Relaxed structures: CdZnAl4O8

The amount of Ge in CdZnAl4O8 was varied, by putting it in place of one Al atom in cells of 28 and 14 atoms. In each cell the atoms and the lattice relaxed.

Ge substituting for Al in CdZnAl4O8 (F-43m), 12.5% Ge, relaxed in PBE (VASP):
28
Lattice="4.1836 0 4.1836 4.2253 0.0454 -4.2253 0.0455 8.4145 -0.0455" pbc="T T T"
Cd 4.212 4.211 -4.212
O 3.353 7.531 -3.353
Al 3.164 1.086 -3.164
O 2.99 3.006 -2.99
Zn 6.326 2.127 -2.142
Zn 2.15 6.362 -2.15
O 5.528 7.341 -1.344
O 2.983 1.229 -1.244
O 1.221 2.973 -1.221
Al 1.068 1.074 -1.068
Al 3.137 3.136 -1.061
Ge 5.315 5.318 -1.132
O 0.986 7.538 -0.986
O 5.101 3.17 -0.917
O 3.206 5.12 -0.943
Cd 4.204 0.028 -0.021
O 0.923 0.935 0.902
O 3.271 3.289 0.913
Al 5.244 3.136 1.047
O 5.127 5.12 0.977
Al 3.187 5.28 0.996
Al 1.119 7.405 0.965
O 1.275 5.474 1.089
O 3.042 7.209 1.141
O 5.427 1.229 1.2
O 3.095 5.474 2.909
Al 3.218 7.405 3.064
O 3.281 0.935 3.261

Ge substituting for Al in CdZnAl4O8 (F-43m), 25% Ge, relaxed in PBE (VASP):
14
Lattice="0 4.1937 4.1937 4.1937 0 4.1937 4.2919 4.2919 -0.0983" pbc="T T T"
O 3.331 3.331 0.862
O 0.897 0.897 1.016
Zn 2.119 2.119 2.075
O 5.511 3.13 2.876
O 3.13 5.511 2.876
O 3.177 0.897 3.296
O 0.897 3.177 3.296
Cd 4.207 4.207 4.181
Al 7.433 5.333 5.148
Al 5.333 7.433 5.148
O 5.511 5.511 5.257
O 2.984 2.984 5.403
Al 7.433 7.433 7.248
Ge 5.313 5.313 7.268
